Relaxed structures: HfZrO4

The amount of N in strained HfZrO4 was varied, by putting it in place of one O atom (next to 2 Hf) in cells of 24, 12 and 6 atoms. In each cell the atoms and the lattice normal to the strained plane relaxed.

N substituting for O (next to 2 Hf) in HfZrO4 (P-4m2), under -1% of biaxial strain in the (001) plane, 6.25% N, spin-polarized, relaxed in PBEsol (Quantum ESPRESSO):
24
Lattice="0 7.067 0 -7.067 0 0 3.5335 3.5335 5.224" pbc="T T T"
Zr -3.533 3.559 0.026
Zr -3.533 7.041 0.026
O 0 1.767 1.038
O -3.533 1.767 1.052
O -3.533 5.3 1.13
O 0 5.3 1.06
O -5.305 3.537 1.549
O -1.762 3.537 1.549
O -5.305 7.063 1.549
O -1.762 7.063 1.549
Hf -5.288 1.767 2.593
Hf -1.779 1.767 2.593
Hf -1.759 5.3 2.623
Hf 1.759 5.3 2.623
O -3.533 5.3 3.676
O 0 5.3 3.66
O -3.533 8.834 3.667
N 0 8.834 3.699
O -1.758 3.549 4.147
O 1.758 3.549 4.147
O -1.758 7.052 4.147
O 1.758 7.052 4.147
Zr -3.533 3.533 5.22
Zr -3.533 7.068 5.22

N substituting for O (next to 2 Hf) in HfZrO4 (P-4m2), under -1% of biaxial strain in the (001) plane, 12.5% N, spin-polarized, relaxed in PBEsol (Quantum ESPRESSO):
12
Lattice="-3.5335 3.5335 0 -3.5335 -3.5335 0 3.5335 0 5.2094" pbc="T T T"
Zr -3.533 0.011 0.013
Zr -3.533 3.522 0.013
O -3.533 -1.767 1.09
O -3.533 1.767 1.151
O -5.3 0 1.495
O -1.767 0 1.495
Hf -1.751 -1.767 2.585
Hf -1.782 1.767 2.585
O 0 -1.767 3.698
N 0 1.767 3.762
O -1.767 0 4.08
O 1.767 0 4.08

N substituting for O (next to 2 Hf) in HfZrO4 (P-4m2), under -1% of biaxial strain in the (001) plane, 25% N, spin-polarized, relaxed in PBEsol (Quantum ESPRESSO):
6
Lattice="3.5335 0 0 0 3.5335 0.0008 0 0.0012 5.1988" pbc="T T T"
Zr 0.014 3.513 0.023
O 1.781 3.512 1.209
O 0.014 1.744 1.377
Hf 1.781 1.747 2.568
O 1.781 3.513 3.789
N 0.014 1.747 3.944
